Relaxed structures: Cd2SeTe

In Cd2SeTe, one Se atom in 8 (site 4 of 4) was replaced by P, I or Bi. All runs used one cell of 32 atoms, in which the atoms and the lattice relaxed.

Cd2SeTe (started in Cm), relaxed in HSE06:
32
Lattice="-1.9957 -4.494 7.5209 1.9953 -4.4934 -7.5206 15.1854 -2.2462 0.0071" pbc="T T T"
Cd 12.898 -6.74 -5.96
Se 15.514 -6.739 -5.294
Cd 8.827 -6.74 -4.296
Cd 5.12 -4.494 -4.016
Se 11.42 -6.74 -3.679
Se 7.696 -4.493 -3.327
Cd 15.782 -6.74 -2.65
Cd 11.83 -8.987 -2.228
Cd 11.83 -4.494 -2.228
Te 3.313 -4.494 -1.864
Te 14.551 -8.986 -1.489
Te 14.551 -4.493 -1.489
Cd 7.903 -8.987 -0.658
Cd 7.903 -4.493 -0.658
Cd 3.856 -6.741 -0.302
Cd 3.856 -2.247 -0.302
Se 10.461 -8.987 0.105
Se 10.462 -4.494 0.105
Te 6.596 -6.74 0.413
Te 6.596 -2.246 0.413
Cd 14.714 -8.987 1.345
Cd 14.715 -4.493 1.345
Cd 10.903 -6.74 1.561
Te 2.305 -6.741 2.02
Te 2.305 -2.247 2.02
Se 13.519 -6.74 2.226
Cd 6.832 -6.74 3.224
Cd 3.125 -4.494 3.505
Se 9.424 -6.741 3.842
Se 5.701 -4.493 4.193
Cd 13.786 -6.74 4.871
Te 1.318 -4.494 5.657

P substituting for Se (site 4 of 4) in Cd2SeTe (Cm), 1 in 8, relaxed in r2SCAN:
32
Lattice="-1.9863 -4.4401 7.4959 1.9865 -4.4392 -7.4953 15.2141 -2.2202 0.033" pbc="T T T"
Cd 12.802 -6.66 -5.78
Se 15.505 -6.659 -5.249
Cd 9.001 -6.658 -4.224
Cd 5.16 -4.437 -3.989
P 11.43 -6.659 -3.656
Se 7.7 -4.446 -3.308
Cd 15.791 -6.661 -2.624
Cd 11.807 -8.745 -2.288
Cd 11.81 -4.574 -2.286
Te 3.304 -4.446 -1.868
Te 14.544 -8.886 -1.452
Te 14.548 -4.433 -1.452
Cd 7.978 -8.899 -0.649
Cd 7.977 -4.42 -0.65
Cd 3.918 -6.661 -0.272
Cd 3.891 -2.219 -0.283
Se 10.513 -8.905 0.107
Se 10.512 -4.416 0.106
Te 6.633 -6.66 0.436
Te 6.593 -2.219 0.442
Cd 14.714 -8.884 1.369
Cd 14.715 -4.436 1.37
Cd 10.85 -6.66 1.553
Te 2.294 -6.659 2.006
Te 2.291 -2.222 2.012
Se 13.505 -6.66 2.234
Cd 6.897 -6.66 3.26
Cd 3.177 -4.443 3.509
Se 9.472 -6.661 3.875
Se 5.716 -4.433 4.188
Cd 13.802 -6.658 4.855
Te 1.312 -4.435 5.623

P substituting for Se (site 4 of 4) in Cd2SeTe (Cm), 1 in 8, relaxed in PBEsol:
32
Lattice="-1.9657 -4.3965 7.4198 1.9662 -4.3953 -7.419 15.0686 -2.1988 0.0358" pbc="T T T"
Cd 12.678 -6.594 -5.723
Se 15.351 -6.594 -5.195
Cd 8.912 -6.592 -4.185
Cd 5.112 -4.392 -3.946
P 11.32 -6.594 -3.615
Se 7.63 -4.404 -3.274
Cd 15.639 -6.596 -2.593
Cd 11.699 -8.661 -2.261
Cd 11.703 -4.528 -2.259
Te 3.269 -4.403 -1.852
Te 14.403 -8.8 -1.431
Te 14.409 -4.388 -1.431
Cd 7.898 -8.812 -0.639
Cd 7.896 -4.376 -0.64
Cd 3.877 -6.595 -0.268
Cd 3.847 -2.198 -0.281
Se 10.414 -8.82 0.106
Se 10.413 -4.37 0.105
Te 6.566 -6.595 0.433
Te 6.524 -2.198 0.44
Cd 14.58 -8.796 1.361
Cd 14.583 -4.393 1.363
Cd 10.743 -6.595 1.538
Te 2.271 -6.593 1.99
Te 2.269 -2.201 1.997
Se 13.374 -6.594 2.21
Cd 6.835 -6.595 3.226
Cd 3.15 -4.401 3.475
Se 9.388 -6.596 3.842
Se 5.667 -4.388 4.146
Cd 13.675 -6.592 4.809
Te 1.299 -4.391 5.564

P substituting for Se (site 4 of 4) in Cd2SeTe (Cm), 1 in 8, relaxed in HSE06:
32
Lattice="-1.9981 -4.4534 7.4906 1.9964 -4.4582 -7.4939 15.2343 -2.2251 0.0155" pbc="T T T"
Cd 12.834 -6.685 -5.798
Se 15.543 -6.682 -5.266
Cd 9.01 -6.685 -4.222
Cd 5.162 -4.453 -3.991
P 11.451 -6.682 -3.669
Se 7.708 -4.46 -3.32
Cd 15.82 -6.68 -2.636
Cd 11.823 -8.785 -2.309
Cd 11.826 -4.583 -2.306
Te 3.316 -4.456 -1.863
Te 14.569 -8.913 -1.481
Te 14.571 -4.448 -1.477
Cd 7.981 -8.926 -0.658
Cd 7.98 -4.437 -0.657
Cd 3.918 -6.685 -0.276
Cd 3.903 -2.227 -0.274
Se 10.52 -8.93 0.089
Se 10.52 -4.433 0.091
Te 6.637 -6.682 0.419
Te 6.612 -2.225 0.436
Cd 14.728 -8.911 1.34
Cd 14.73 -4.449 1.345
Cd 10.87 -6.681 1.535
Te 2.292 -6.681 2
Te 2.289 -2.227 2.011
Se 13.532 -6.68 2.216
Cd 6.897 -6.682 3.244
Cd 3.165 -4.46 3.503
Se 9.476 -6.681 3.852
Se 5.711 -4.45 4.174
Cd 13.815 -6.678 4.844
Te 1.311 -4.451 5.626

I substituting for Se (site 4 of 4) in Cd2SeTe (Cm), 1 in 8, relaxed in r2SCAN:
32
Lattice="-2.0286 -4.5436 7.5864 2.0287 -4.5496 -7.5899 15.2802 -2.2735 -0.0356" pbc="T T T"
Cd 13.201 -6.823 -6.327
Se 15.703 -6.826 -5.413
Cd 8.468 -6.822 -4.418
Cd 5.111 -4.525 -4.047
I 11.484 -6.817 -3.757
Se 7.702 -4.514 -3.354
Cd 15.854 -6.821 -2.751
Cd 11.948 -9.368 -2.122
Cd 11.96 -4.277 -2.119
Te 3.303 -4.547 -1.884
Te 14.679 -9.103 -1.544
Te 14.689 -4.541 -1.534
Cd 7.929 -9.083 -0.683
Cd 7.935 -4.56 -0.683
Cd 3.9 -6.808 -0.326
Cd 3.884 -2.28 -0.334
Se 10.505 -9.064 0.087
Se 10.51 -4.575 0.086
Te 6.646 -6.82 0.401
Te 6.643 -2.278 0.37
Cd 14.843 -9.076 1.325
Cd 14.869 -4.564 1.337
Cd 11.048 -6.82 1.555
Te 2.344 -6.814 2.014
Te 2.374 -2.271 2.041
Se 13.657 -6.818 2.206
Cd 6.811 -6.824 3.231
Cd 3.098 -4.564 3.536
Se 9.448 -6.82 3.789
Se 5.686 -4.585 4.234
Cd 13.886 -6.818 4.861
Te 1.32 -4.538 5.718

I substituting for Se (site 4 of 4) in Cd2SeTe (Cm), 1 in 8, relaxed in PBEsol:
32
Lattice="-2.008 -4.4991 7.5151 2.0081 -4.5058 -7.5191 15.1027 -2.2513 -0.0413" pbc="T T T"
Cd 13.035 -6.756 -6.263
Se 15.521 -6.76 -5.371
Cd 8.397 -6.757 -4.375
Cd 5.055 -4.483 -4.012
I 11.363 -6.751 -3.725
Se 7.621 -4.471 -3.323
Cd 15.661 -6.756 -2.736
Cd 11.813 -9.263 -2.112
Cd 11.827 -4.247 -2.111
Te 3.262 -4.502 -1.873
Te 14.52 -9.015 -1.53
Te 14.531 -4.497 -1.521
Cd 7.826 -8.995 -0.677
Cd 7.837 -4.517 -0.677
Cd 3.842 -6.74 -0.327
Cd 3.831 -2.259 -0.332
Se 10.379 -8.972 0.082
Se 10.387 -4.533 0.081
Te 6.561 -6.753 0.395
Te 6.562 -2.257 0.366
Cd 14.666 -8.99 1.305
Cd 14.689 -4.519 1.316
Cd 10.918 -6.755 1.535
Te 2.315 -6.747 1.998
Te 2.342 -2.248 2.022
Se 13.501 -6.752 2.179
Cd 6.732 -6.759 3.193
Cd 3.065 -4.517 3.499
Se 9.343 -6.752 3.748
Se 5.627 -4.541 4.194
Cd 13.719 -6.751 4.808
Te 1.304 -4.493 5.66

I substituting for Se (site 4 of 4) in Cd2SeTe (Cm), 1 in 8, relaxed in HSE06:
32
Lattice="-2.033 -4.5486 7.602 2.0316 -4.5482 -7.6021 15.3119 -2.2717 -0.0335" pbc="T T T"
Cd 13.235 -6.821 -6.336
Se 15.738 -6.821 -5.411
Cd 8.494 -6.82 -4.424
Cd 5.11 -4.529 -4.055
I 11.506 -6.819 -3.763
Se 7.707 -4.516 -3.36
Cd 15.891 -6.821 -2.744
Cd 11.975 -9.363 -2.124
Cd 11.987 -4.279 -2.122
Te 3.313 -4.552 -1.882
Te 14.708 -9.101 -1.541
Te 14.72 -4.538 -1.534
Cd 7.944 -9.086 -0.679
Cd 7.953 -4.56 -0.681
Cd 3.91 -6.813 -0.321
Cd 3.889 -2.282 -0.333
Se 10.526 -9.071 0.084
Se 10.532 -4.572 0.083
Te 6.658 -6.819 0.406
Te 6.65 -2.277 0.375
Cd 14.877 -9.075 1.327
Cd 14.898 -4.563 1.335
Cd 11.071 -6.821 1.561
Te 2.349 -6.821 2.019
Te 2.374 -2.275 2.041
Se 13.689 -6.817 2.222
Cd 6.83 -6.824 3.24
Cd 3.091 -4.567 3.542
Se 9.468 -6.824 3.804
Se 5.684 -4.58 4.242
Cd 13.918 -6.818 4.881
Te 1.323 -4.544 5.734

Bi substituting for Se (site 4 of 4) in Cd2SeTe (Cm), 1 in 8, spin-polarized, relaxed in r2SCAN:
32
Lattice="-2.092 -4.5366 7.5267 2.0783 -4.5423 -7.5339 15.2577 -2.2465 -0.1574" pbc="T T T"
Cd 13.215 -6.805 -6.214
Se 15.8 -6.781 -5.535
Cd 8.627 -6.828 -4.161
Cd 5.089 -4.498 -4.026
Bi 11.522 -6.789 -3.921
Se 7.666 -4.468 -3.33
Cd 15.855 -6.758 -2.871
Cd 11.828 -9.191 -2.402
Cd 11.863 -4.415 -2.395
Te 3.313 -4.505 -1.854
Te 14.61 -9.034 -1.735
Te 14.633 -4.499 -1.693
Cd 7.96 -4.498 -0.661
Cd 7.955 -9.108 -0.647
Cd 3.894 -6.796 -0.359
Cd 3.917 -2.266 -0.277
Se 10.551 -4.52 -0.056
Se 10.548 -9.065 -0.049
Te 6.641 -6.8 0.326
Te 6.66 -2.266 0.496
Cd 14.787 -9.013 1.103
Cd 14.833 -4.542 1.142
Cd 10.979 -6.785 1.37
Te 2.297 -6.795 1.951
Se 13.595 -6.776 2.036
Te 2.334 -2.273 2.04
Cd 6.786 -6.818 3.145
Cd 3.025 -4.578 3.515
Se 9.41 -6.796 3.615
Se 5.591 -4.63 4.217
Cd 13.786 -6.773 4.7
Te 1.244 -4.55 5.683

Bi substituting for Se (site 4 of 4) in Cd2SeTe (Cm), 1 in 8, spin-polarized, relaxed in PBEsol:
32
Lattice="-2.0162 -4.4654 7.4479 2.0154 -4.4652 -7.448 15.1965 -2.2313 -0.0313" pbc="T T T"
Cd 13.086 -6.701 -5.988
Se 15.657 -6.698 -5.332
Cd 8.658 -6.685 -4.211
Cd 5.057 -4.43 -3.959
Bi 11.411 -6.691 -3.701
Se 7.604 -4.412 -3.291
Cd 15.748 -6.697 -2.695
Cd 11.858 -9.056 -2.184
Cd 11.887 -4.34 -2.17
Te 3.252 -4.47 -1.848
Te 14.579 -8.953 -1.527
Te 14.604 -4.436 -1.507
Cd 7.908 -4.433 -0.655
Cd 7.904 -8.963 -0.648
Cd 3.91 -6.686 -0.316
Cd 3.851 -2.245 -0.314
Se 10.463 -8.939 0.076
Se 10.464 -4.459 0.073
Te 6.625 -6.695 0.381
Te 6.555 -2.235 0.409
Cd 14.772 -8.898 1.278
Cd 14.81 -4.493 1.302
Cd 10.927 -6.698 1.491
Te 2.313 -6.688 1.958
Te 2.343 -2.243 2.019
Se 13.535 -6.692 2.139
Cd 6.793 -6.706 3.178
Cd 3.095 -4.502 3.488
Se 9.399 -6.705 3.727
Se 5.629 -4.515 4.161
Cd 13.825 -6.692 4.761
Te 1.302 -4.461 5.608

Bi substituting for Se (site 4 of 4) in Cd2SeTe (Cm), 1 in 8, spin-polarized, relaxed in HSE06:
32
Lattice="-2.096 -4.5407 7.5483 2.0841 -4.544 -7.5535 15.2663 -2.2508 -0.165" pbc="T T T"
Cd 13.227 -6.808 -6.251
Se 15.811 -6.788 -5.547
Cd 8.629 -6.828 -4.182
Cd 5.088 -4.507 -4.038
Bi 11.545 -6.793 -3.948
Se 7.67 -4.475 -3.336
Cd 15.868 -6.769 -2.88
Cd 11.837 -9.196 -2.417
Cd 11.867 -4.416 -2.409
Te 3.322 -4.51 -1.856
Te 14.622 -9.044 -1.741
Te 14.64 -4.509 -1.706
Cd 7.962 -4.511 -0.66
Cd 7.957 -9.106 -0.65
Cd 3.891 -6.802 -0.356
Cd 3.925 -2.269 -0.278
Se 10.554 -9.069 -0.062
Se 10.557 -4.528 -0.067
Te 6.638 -6.806 0.337
Te 6.675 -2.268 0.498
Cd 14.799 -9.027 1.099
Cd 14.838 -4.545 1.13
Cd 10.995 -6.793 1.367
Te 2.303 -6.801 1.962
Se 13.612 -6.784 2.043
Te 2.336 -2.276 2.036
Cd 6.787 -6.821 3.158
Cd 3.015 -4.576 3.523
Se 9.414 -6.802 3.62
Se 5.588 -4.625 4.228
Cd 13.791 -6.784 4.711
Te 1.246 -4.556 5.702
